NaSe3 (Imm2)

NaSe3 was modelled from NaO3 (Imm2) by replacing O by Se.

We optimised the atoms and lattice with plane-wave r2SCAN in our DFT code, keeping the symmetry. For comparison we relaxed it with the hybrid HSE06 (our DFT code), PBEsol (our DFT code) and the machine-learned potential SevenNet-0.

Computing times, on virtual CPUs of a shared Intel Xeon server
Method | k-points | One run
r2SCAN (our DFT code) | 11×11×11 | 3.1 min on 2 CPUs
PBEsol (our DFT code) | 11×11×11 | 4 min on 1 CPU
MS0 (VASP) | 11×11×11 | not given
revTPSS (VASP) | 11×11×11 | not given
HSE06 (our DFT code) | 9×9×9 | 3.1 min on 8 CPUs
SevenNet-0 | n/a | under 1 s on 1 CPU
One run is the wall time to compute the 4-atom cell from scratch, at fixed geometry with those k-points, plus any analysis of its bands, orbitals and charges, which differs between methods.

A machine-learned potential finds that this structure, once disturbed, distorts and gains at least 11 meV per atom. The Fermi velocity is from interpolated bands, which at times puts it 10 to 20% too low. HSE06 tends to make a metal's bands too wide and its moments too large, so a GGA is often nearer to measurement. The density of states is a broadened average over interpolated bands, and can be 20% or more from the value at the Fermi level itself.

Property | r2SCAN | HSE06 | PBEsol | SevenNet-0
Formation energy (eV/atom) | −0.471 | −0.395 | −0.366 | −0.397
Volume per atom (Å³) | 26.72 | 27.52 | 24.82 | 26.96
Bulk modulus (GPa) | n/a | n/a | 20 | n/a
Density of states at E_F (states/eV per atom) | 0.31 | 0.19 | 0.31 | n/a
Shear modulus (GPa) | n/a | n/a | 7 | n/a
Debye temperature from elasticity (K) | n/a | n/a | 149 | n/a
Highest phonon at Γ (cm⁻¹) | 284 | 311 | 255 | 252
Mean Fermi velocity (10⁵ m/s) | 4.6 | 5.6 | 5.5 | n/a

It has no band gap in r2SCAN, and the states at the Fermi level are mainly Se p. It has none in HSE06 either.

At 0 K, r2SCAN finds no imaginary vibration at the zone centre, though SevenNet-0 finds almost no stiffness against one strain.

The crystal is orthorhombic (Imm2). Its primitive cell in fractional coordinates:
a, b, c = 5.722, 5.722, 5.722 Å; α, β, γ = 142.93°, 99.04°, 92.58°
Se 0.5202 0.5202 0
Se 0.5907 0.3446 0.2462
Se 0.0984 0.3446 0.7538
Na 0.0412 0.0412 0